Relaxed structures from a DFT study of Li on Zr's site in ZrO2 (P42/nmc)

They can include metastable forms and reference structures, such as a clean host or a free molecule. Learned potentials proposed many of the starting structures, and made any amorphous part.

A periodic cell (1 Li, 40 O and 19 Zr atoms, charge -1), relaxed in DD-RSH-CAM:
60
Lattice="3.6008 7.2017 -5.2272 3.6008 7.2017 5.2272 7.2017 -3.6008 -5.2272" pbc="T T T"
O 9.969 2.905 -8.156
O 8 4.491 -7.623
Zr 6.238 4.488 -6.553
Zr 9.703 4.566 -6.487
O 6.371 2.691 -5.616
O 9.835 6.409 -5.555
O 13.607 9.828 -5.572
O 9.824 2.709 -5.539
O 6.278 6.283 -5.535
O 8.113 0.951 -5.002
O 4.591 4.406 -5.009
O 8.127 4.554 -4.98
O 8.025 8.157 -5.006
O 11.685 8.168 -4.993
O 4.606 8.07 -4.7
Zr 8.08 -0.803 -4.026
Zr 4.462 2.605 -3.986
Zr 8.093 2.737 -3.969
Zr 4.519 6.155 -4.003
Zr 8.09 6.403 -3.893
Zr 11.785 6.439 -3.924
Zr 8.021 9.86 -3.879
Zr 11.736 9.967 -3.929
O 6.266 2.707 -2.984
O 9.885 2.745 -2.964
O 6.268 6.169 -2.954
O 9.933 6.324 -2.971
O 9.889 9.908 -2.982
O 6.369 -1.142 -2.95
O 2.721 2.624 -2.861
O 6.234 10.035 -2.935
O 4.517 0.828 -2.368
O 8.037 0.926 -2.377
O 4.43 4.529 -2.366
O 8.131 8.095 -2.449
O 11.76 8.128 -2.419
O 8.074 11.721 -2.372
O 8.102 4.515 -2.348
Zr 6.259 4.62 -1.372
Zr 9.848 8.077 -1.4
Zr 2.699 0.889 -1.31
Zr 6.292 1.007 -1.319
Zr 9.881 4.435 -1.347
Zr 2.692 4.523 -1.274
Zr 6.235 11.564 -1.332
Li 6.582 8.058 -1.15
O 4.583 8.091 -1.115
O 6.316 2.78 -0.354
O 10.065 6.273 -0.401
O 2.62 2.71 -0.313
O 6.338 6.166 -0.122
O 6.287 9.969 -0.143
O 4.39 4.476 0.263
O 8.28 4.489 0.252
O 8.3 8.041 0.276
O 4.384 8.112 0.303
Zr 4.53 6.191 1.321
Zr 8.059 6.267 1.277
O 6.289 6.315 2.367
O 4.504 8.075 2.929

A periodic cell (1 Li, 40 O and 19 Zr atoms, charge -2, net moment 1 μB), relaxed in DD-RSH-CAM:
60
Lattice="3.6008 7.2017 -5.2272 3.6008 7.2017 5.2272 7.2017 -3.6008 -5.2272" pbc="T T T"
O 9.892 2.702 -8.159
O 8.08 4.534 -7.554
Zr 6.296 4.511 -6.536
Zr 9.821 4.572 -6.462
O 6.359 2.708 -5.602
O 9.807 2.707 -5.567
O 9.809 6.406 -5.555
O 6.283 6.315 -5.52
O 13.558 9.834 -5.546
O 8.106 0.943 -4.958
O 4.566 4.441 -4.953
O 11.668 8.108 -4.963
O 8.031 8.176 -4.998
O 8.132 4.552 -4.93
O 4.542 8.076 -4.639
Zr 8.116 -0.802 -3.952
Zr 4.458 2.619 -3.976
Zr 8.108 2.751 -3.934
Zr 4.531 6.186 -3.898
Zr 11.734 6.302 -3.95
Zr 8.102 6.416 -3.913
Zr 8.081 9.918 -3.892
Zr 11.719 9.894 -3.939
O 6.273 2.65 -2.979
O 9.914 2.738 -2.961
O 6.331 6.071 -2.958
O 9.913 9.965 -2.966
O 6.302 10.109 -2.96
O 6.331 -0.975 -2.933
O 2.694 2.647 -2.889
O 9.902 6.247 -2.948
O 8.153 8.099 -2.451
O 4.499 0.884 -2.354
O 11.685 8.096 -2.366
O 8.084 0.919 -2.336
O 8.099 4.401 -2.284
O 4.449 4.511 -2.315
O 8.123 11.731 -2.313
O 4.534 8.034 -2.114
Zr 2.732 0.908 -1.298
Zr 6.305 0.997 -1.35
Zr 9.873 4.426 -1.316
Zr 2.645 4.527 -1.301
Zr 6.268 4.627 -1.311
Zr 9.832 8.067 -1.35
Zr 6.307 11.567 -1.305
Li 6.51 8.09 -1.237
O 10.021 6.26 -0.363
O 2.612 2.713 -0.318
O 6.303 2.754 -0.335
O 6.333 6.257 -0.182
O 6.31 9.908 -0.202
O 4.433 4.521 0.288
O 8.214 4.485 0.296
O 8.315 8.056 0.297
O 4.264 8.117 0.369
Zr 4.536 6.32 1.294
Zr 8.077 6.283 1.285
O 6.311 6.334 2.348
O 4.517 8.067 3.012

A periodic cell (1 Li, 40 O and 19 Zr atoms, charge -3), relaxed in DD-RSH-CAM:
60
Lattice="3.6008 7.2017 -5.2272 3.6008 7.2017 5.2272 7.2017 -3.6008 -5.2272" pbc="T T T"
O 9.895 2.63 -8.167
O 8.15 4.511 -7.528
Zr 10.014 4.525 -6.559
Zr 6.37 4.504 -6.509
O 6.368 2.696 -5.583
O 9.839 2.703 -5.584
O 9.872 6.341 -5.59
O 6.327 6.327 -5.518
O 13.513 9.855 -5.545
O 8.091 8.129 -4.968
O 8.153 0.879 -4.881
O 4.559 4.489 -4.89
O 8.052 4.519 -4.883
O 11.637 8.106 -4.905
Zr 11.718 6.279 -3.958
Zr 8.121 -0.951 -3.913
Zr 4.457 2.68 -3.935
Zr 8.105 2.699 -3.922
Zr 4.52 6.313 -3.886
Zr 8.086 6.346 -3.91
Zr 8.085 9.884 -3.886
Zr 11.703 9.898 -3.923
O 6.315 -0.838 -2.956
O 6.284 2.652 -2.962
O 9.926 2.755 -2.964
O 6.302 6.085 -2.955
O 9.895 6.24 -2.956
O 6.304 10.115 -2.954
O 2.673 2.689 -2.878
O 9.912 9.974 -2.939
O 4.47 8.095 -2.428
O 8.139 8.106 -2.427
O 4.477 0.925 -2.328
O 8.109 0.973 -2.26
O 8.101 4.435 -2.261
O 4.46 4.466 -2.255
O 11.66 8.095 -2.3
O 8.148 11.738 -2.255
Zr 2.704 0.898 -1.309
Zr 6.3 0.962 -1.336
Zr 9.91 4.434 -1.337
Zr 2.639 4.495 -1.282
Zr 6.277 4.607 -1.287
Li 6.295 8.104 -1.294
Zr 9.795 8.074 -1.33
Zr 6.331 11.59 -1.285
O 9.941 6.256 -0.362
O 2.678 2.671 -0.29
O 6.3 2.743 -0.316
O 6.31 6.264 -0.191
O 6.3 9.93 -0.193
O 0.912 0.868 0.258
O 4.444 4.508 0.338
O 8.176 4.49 0.322
O 4.293 8.1 0.335
O 8.316 8.097 0.337
Zr 4.55 6.315 1.292
Zr 8.089 6.315 1.268
O 6.332 6.313 2.35
O 4.532 8.08 2.898

A periodic cell (1 Li, 40 O and 19 Zr atoms, charge +1), relaxed in DD-RSH-CAM:
60
Lattice="3.6008 7.2017 -5.2272 3.6008 7.2017 5.2272 7.2017 -3.6008 -5.2272" pbc="T T T"
O 9.805 2.605 -8.117
O 8.19 4.491 -7.661
Zr 9.985 4.428 -6.696
Zr 6.446 4.497 -6.588
O 6.393 2.769 -5.526
O 10.19 2.794 -5.485
O 10.262 6.11 -5.481
O 13.376 10.108 -5.49
O 6.141 6.195 -5.435
O 8.133 4.535 -5.009
O 8.125 7.926 -4.995
O 8.294 0.955 -4.901
O 11.86 8.105 -4.94
Zr 8.177 -0.924 -3.951
Zr 11.633 10.051 -4.033
Zr 8.06 2.742 -3.913
Zr 4.433 6.293 -3.91
Zr 8.053 9.75 -3.912
Zr 4.458 2.705 -3.791
Zr 7.981 6.22 -3.815
Zr 11.663 6.487 -3.717
O 9.897 2.638 -2.86
O 6.267 2.919 -2.926
O 6.244 6.128 -2.856
O 9.894 9.963 -2.908
O 6.34 -0.839 -2.848
O 9.824 6.297 -2.846
O 6.292 10.139 -2.849
O 2.69 2.752 -2.725
O 4.412 8.042 -2.659
O 8.081 8.152 -2.447
O 4.545 0.943 -2.304
O 8.005 1.053 -2.316
O 4.438 4.525 -2.295
O 8.142 4.464 -2.346
O 11.623 8.014 -2.262
O 8.161 11.875 -2.249
Li 6.244 8.035 -1.875
Zr 6.266 4.387 -1.373
Zr 9.986 4.616 -1.392
Zr 6.246 11.895 -1.384
Zr 2.688 0.839 -1.29
Zr 2.652 4.506 -1.273
Zr 9.722 8.163 -1.313
Zr 6.345 0.711 -1.223
O 6.382 2.578 -0.316
O 2.806 2.654 -0.193
O 9.925 6.309 -0.247
O 6.017 6.796 -0.063
O 5.163 7.926 -0.098
O 0.959 0.928 0.085
O 5.837 9.137 0.086
O 4.7 4.437 0.33
O 7.729 4.731 0.257
O 7.608 11.527 0.298
O 8.371 8.192 0.358
Zr 8.184 6.46 1.347
Zr 4.551 6.106 1.452
O 6.405 6.335 2.445
O 4.506 8.108 2.689

A periodic cell (40 O and 20 Zr atoms), relaxed in HSE06:
60
Lattice="3.6008 7.2017 -5.2272 3.6008 7.2017 5.2272 7.2017 -3.6008 -5.2272" pbc="T T T"
O 9.905 2.724 -8.095
O 8.092 4.502 -7.521
Zr 6.301 4.505 -6.487
Zr 9.91 4.497 -6.518
O 6.288 2.695 -5.484
O 9.901 2.704 -5.48
O 6.306 6.304 -5.475
O 9.896 6.29 -5.481
O 13.492 9.895 -5.481
O 8.105 0.9 -4.91
O 4.502 4.503 -4.911
O 8.088 4.496 -4.91
O 8.105 8.103 -4.908
O 11.685 8.097 -4.91
Zr 8.109 -0.904 -3.889
Zr 4.501 2.702 -3.888
Zr 8.108 2.698 -3.885
Zr 4.5 6.304 -3.889
Zr 8.101 6.299 -3.888
Zr 11.702 6.301 -3.885
Zr 8.107 9.903 -3.891
Zr 11.707 9.9 -3.892
O 6.307 -0.925 -2.871
O 2.7 2.677 -2.861
O 6.303 2.725 -2.867
O 9.905 2.677 -2.867
O 6.299 6.271 -2.865
O 9.901 6.319 -2.87
O 6.304 9.931 -2.864
O 9.904 9.872 -2.871
O 4.516 0.903 -2.295
O 8.093 0.902 -2.296
O 4.487 4.492 -2.299
O 8.114 4.5 -2.295
O 4.518 8.098 -2.3
O 8.088 8.098 -2.294
O 11.714 8.101 -2.298
O 8.117 11.706 -2.303
Zr 2.704 0.898 -1.289
Zr 6.306 0.897 -1.259
Zr 2.698 4.499 -1.259
Zr 6.3 4.498 -1.292
Zr 9.9 4.501 -1.262
Zr 9.906 8.104 -1.292
Zr 6.309 11.7 -1.289
Zr 6.304 8.099 -1.25
O 6.302 2.703 -0.255
O 9.897 6.309 -0.256
O 6.3 9.905 -0.25
O 2.693 2.696 -0.249
O 6.296 6.295 -0.249
O 0.888 0.898 0.315
O 4.494 4.499 0.312
O 8.108 4.502 0.32
O 4.504 8.102 0.32
O 8.082 8.1 0.318
Zr 4.507 6.298 1.338
Zr 8.107 6.3 1.34
O 6.305 6.325 2.365
O 4.489 8.096 2.931

A periodic cell (1 Li, 40 O and 19 Zr atoms, charge +3), relaxed in HSE06:
60
Lattice="3.6008 7.2017 -5.2272 3.6008 7.2017 5.2272 7.2017 -3.6008 -5.2272" pbc="T T T"
O 9.899 2.856 -8.031
O 9.992 6.092 -7.958
O 7.917 4.491 -7.648
Zr 9.599 4.52 -6.569
Zr 6.229 4.441 -6.482
O 10.336 2.944 -5.455
O 6.081 6.223 -5.482
O 13.536 9.939 -5.496
O 6.292 2.71 -5.398
O 10.101 6.182 -5.301
O 8.05 7.989 -5.077
O 8.36 1.124 -4.974
O 8.09 4.526 -5.032
O 11.88 8.031 -5.003
Zr 4.414 6.123 -4.055
Zr 8.157 -0.717 -4.039
Zr 11.686 9.944 -3.956
Zr 8.048 9.753 -3.921
Zr 4.595 2.625 -3.838
Zr 8.06 2.788 -3.816
Zr 7.997 6.313 -3.8
Zr 11.616 6.495 -3.585
O 2.726 2.521 -2.985
O 6.311 10.215 -2.984
O 9.893 2.6 -2.867
O 6.2 6.192 -2.858
O 9.866 9.825 -2.852
O 6.303 2.841 -2.807
O 9.793 6.395 -2.702
O 8.025 8.119 -2.509
O 4.64 0.844 -2.395
O 7.978 0.937 -2.409
O 4.424 4.485 -2.434
O 8.179 11.786 -2.443
O 8.126 4.532 -2.325
O 11.729 8.102 -2.343
O 4.739 8.326 -1.88
Zr 6.266 11.836 -1.499
Zr 2.725 0.877 -1.392
Li 6.772 7.428 -1.387
Zr 9.701 8.184 -1.367
Zr 6.234 4.495 -1.316
Zr 6.35 0.768 -1.188
Zr 2.761 4.639 -1.201
Zr 9.907 4.617 -1.166
O 5.025 8.534 -0.65
O 2.598 2.685 -0.362
O 5.826 9.489 -0.379
O 6.408 2.626 -0.219
O 9.99 6.461 -0.165
O 6.246 6.19 -0.085
O 7.803 11.471 0.124
O 4.466 4.371 0.187
O 8.08 8.135 0.188
O 8.212 4.544 0.277
O 0.822 0.916 0.505
Zr 4.579 6.083 1.344
Zr 8.046 6.364 1.278
O 6.314 6.476 2.396
O 4.41 8.176 2.813

A periodic cell (1 Li, 40 O and 19 Zr atoms, charge +3, net moment 2 μB), relaxed in DD-RSH-CAM:
60
Lattice="3.6008 7.2017 -5.2272 3.6008 7.2017 5.2272 7.2017 -3.6008 -5.2272" pbc="T T T"
O 9.911 2.877 -8.046
O 9.98 6.157 -7.958
O 7.989 4.541 -7.638
Zr 6.277 4.409 -6.528
Zr 9.676 4.508 -6.544
Zr 9.969 7.957 -6.372
O 6.028 6.226 -5.648
O 13.445 9.973 -5.479
O 6.29 2.705 -5.432
O 10.237 2.895 -5.409
O 10.09 6.176 -5.278
O 8.064 7.945 -5.066
O 8.1 4.51 -5.048
O 8.333 1.042 -4.911
O 11.735 8.153 -4.884
O 4.413 8.092 -4.651
Zr 4.433 6.13 -4.042
Zr 8.078 9.722 -3.957
Zr 11.688 10.024 -3.955
Zr 8.209 -0.782 -3.949
Zr 4.573 2.612 -3.866
Zr 8.09 2.763 -3.857
Zr 8.088 6.282 -3.815
Zr 11.648 6.545 -3.6
O 2.722 2.493 -2.989
O 6.25 6.111 -2.997
O 6.37 10.189 -2.968
O 6.316 2.836 -2.873
O 9.882 9.877 -2.858
O 9.867 2.575 -2.84
O 9.844 6.349 -2.681
O 8.097 8.08 -2.518
O 4.651 0.871 -2.366
O 4.423 4.46 -2.376
O 8.176 11.854 -2.362
O 8 0.914 -2.336
O 8.168 4.482 -2.35
O 11.741 8.073 -2.265
O 4.696 8.404 -1.764
Li 6.649 7.54 -1.591
Zr 6.274 11.815 -1.454
Zr 2.745 0.851 -1.446
Zr 6.294 4.383 -1.395
Zr 9.727 8.142 -1.331
Zr 9.926 4.603 -1.195
Zr 2.775 4.574 -1.149
O 5.181 8.604 -0.557
O 2.621 2.622 -0.351
O 5.931 6.273 -0.36
O 5.75 9.73 -0.359
O 6.311 2.635 -0.258
O 9.999 6.394 -0.141
O 7.978 4.648 0.226
O 8.147 8.093 0.218
O 7.758 11.487 0.187
O 4.417 4.366 0.274
Zr 4.504 6.092 1.399
Zr 8.291 6.392 1.371
O 6.364 6.504 2.113
O 4.418 8.101 2.848

A periodic cell (1 Li, 40 O and 19 Zr atoms, charge -2, atomic moments summing to 0.9 μB), relaxed in r2SCAN:
60
Lattice="3.6008 7.2017 -5.2272 3.6008 7.2017 5.2272 7.2017 -3.6008 -5.2272" pbc="T T T"
O 9.896 2.683 -8.094
O 8.155 4.556 -7.548
Zr 6.366 4.47 -6.517
Zr 10.033 4.517 -6.55
O 6.325 6.322 -5.59
O 6.392 2.693 -5.531
O 9.875 2.69 -5.502
O 9.862 6.331 -5.515
O 13.519 9.881 -5.462
O 8.081 8.115 -4.982
O 8.137 0.87 -4.898
O 4.564 4.496 -4.909
O 8.066 4.513 -4.898
O 11.66 8.11 -4.917
Zr 11.704 6.28 -3.953
Zr 8.176 -0.94 -3.869
Zr 4.411 2.691 -3.93
Zr 8.051 2.697 -3.911
Zr 4.5 6.336 -3.889
Zr 8.097 6.336 -3.902
Zr 8.108 9.871 -3.894
Zr 11.701 9.909 -3.903
O 6.358 -0.854 -2.875
O 6.254 2.701 -2.889
O 9.864 2.717 -2.88
O 6.291 6.084 -2.928
O 9.894 6.248 -2.885
O 9.907 9.987 -2.88
O 6.342 10.125 -2.903
O 2.644 2.662 -2.824
O 4.523 8.101 -2.418
O 8.115 8.115 -2.433
O 4.481 0.874 -2.346
O 8.099 0.954 -2.273
O 4.421 4.435 -2.297
O 8.095 4.431 -2.292
O 11.658 8.117 -2.317
O 8.144 11.824 -2.27
Zr 2.693 0.932 -1.313
Zr 6.292 0.917 -1.312
Zr 9.888 4.442 -1.315
Zr 2.621 4.499 -1.273
Zr 6.25 4.485 -1.334
Zr 9.783 8.071 -1.319
Li 6.314 8.228 -1.331
Zr 6.33 11.624 -1.261
O 6.33 6.349 -0.371
O 6.29 2.694 -0.261
O 9.901 6.251 -0.289
O 2.713 2.691 -0.241
O 6.302 9.926 -0.162
O 0.934 0.896 0.251
O 4.534 4.512 0.297
O 8.095 4.489 0.287
O 4.302 8.112 0.317
O 8.315 8.126 0.317
Zr 4.404 6.314 1.301
Zr 8.214 6.326 1.267
O 6.323 6.322 2.059
O 4.502 8.027 2.895
